Computed properties of LaNbS4 (P2/c)

This crystal was derived from LaNbO4 (P2/c) by replacing O by S.

Method
Structure relaxed by r2SCAN in our DFT code. Also run on that structure: the hybrid HSE06 (our DFT code) and TASK (VASP). Relaxed separately: PBEsol (our DFT code).

Computing times, on virtual CPUs of a shared AMD EPYC server
Method | k-points | One run
r2SCAN (our DFT code) | 4×4×4 | 64 s on 1 CPU
PBEsol (our DFT code) | 4×4×4 | 39 s on 1 CPU
r2SCAN+D3(BJ) (our DFT code) | 4×4×4 | 46 s on 1 CPU
TASK (VASP) | 4×4×4 | not given
HSE06 (our DFT code) | 2×2×2 | 52 s on 1 CPU
One run is the wall time to compute the 12-atom cell from scratch, at fixed geometry with those k-points, plus any analysis of its bands, orbitals and charges, which differs between methods.

The formation energy's elemental references include the S8 molecule. TASK is a meta-GGA for band gaps, whose exchange depends strongly on the kinetic energy density, with LDA correlation.

Structure
{"space_group": "P2/c (No. 13)", "abc_angstrom": [6.447, 6.772, 6.691], "angles": [90, 103.44, 90], "sites": [["S", "4g", 0.2423, 0.0907, 0.1345], ["S", "4g", 0.7249, 0.4303, 0.0053], ["Nb", "2f", 0.5, 0.3282, 0.25], ["La", "2e", 0, 0.2497, 0.75]]}

La has 8 S at 2.89 to 3.03 Å; Nb has 6 S at 2.31 to 2.56 Å.

Stability
At 0 K, r2SCAN finds no imaginary vibration at the zone centre.

Properties
Band gap (eV): r2SCAN gives 1.19, HSE06 gives 1.69, PBEsol gives 0.86, TASK gives 1.49
Formation energy (eV/atom): r2SCAN gives −1.665, PBEsol gives −1.448
Volume per atom (Å³): r2SCAN gives 23.68, PBEsol gives 22.72
Mean static permittivity: r2SCAN gives 21.0
Bulk modulus (GPa): PBEsol gives 72
Harmonic-mean electron mass (m_e): r2SCAN gives 1.185, PBEsol gives 1.094, TASK gives 1.193
Mean electronic permittivity: r2SCAN gives 8.96
Shear modulus (GPa): PBEsol gives 26
Debye temperature from elasticity (K): PBEsol gives 285
Highest TO phonon at Γ (cm⁻¹): r2SCAN gives 419, PBEsol gives 416

In r2SCAN the gap is indirect; the valence edge is mainly S p; the conduction edge is mainly Nb d.